Trigonal CoNi3TaGe from first principles

CoNi3TaGe was built from CoNi3SiGe (P3m1; itself made from Ni2Si by substitution) by replacing Si by Ta.

PBEsol: plane-wave DFT (VASP), gave the structure
MACE-MPA-0: machine-learned potential, relaxed for itself

Computing times, on virtual CPUs of a shared Intel Xeon server
Method | k-points | One run
PBEsol (VASP) | 12×12×8 | 2.7 min on 1 CPU
r2SCAN (VASP) | 12×12×8 | 9.3 min on 1 CPU
MACE-MPA-0 | n/a | under 1 s on 1 CPU
One run is the wall time to compute the 6-atom cell from scratch, at fixed geometry with those k-points, plus any analysis of its bands, orbitals and charges, which differs between methods.

The properties listed below are for a state with no moment on Co or Ni. The density of states is a broadened average over interpolated bands, and can be 20% or more from the value at the Fermi level itself.

The crystal is trigonal, P3m1 (No. 156), with a = 4.027 Å, c = 5.110 Å. Its sites are Ta 1a (0, 0, 0.318); Co 1b (1/3, 2/3, 0.551); Ni 1c (2/3, 1/3, 0.108), 1a (0, 0, 0.829), 1b (1/3, 2/3, 0.044); Ge 1c (2/3, 1/3, 0.649).

Formation energy (eV/atom): PBEsol gives −0.262, MACE-MPA-0 gives −0.238
Volume per atom (Å³): PBEsol gives 11.96, MACE-MPA-0 gives 12.39
Bulk modulus (GPa): MACE-MPA-0 gives 215
Density of states at E_F (states/eV per atom): PBEsol gives 0.73

It has no band gap in PBEsol, and the states at the Fermi level are mainly Ni d and Co d.

At 0 K, MACE-MPA-0 finds it unstable, with imaginary vibration in a supercell of 48 atoms (down to 37i cm⁻¹).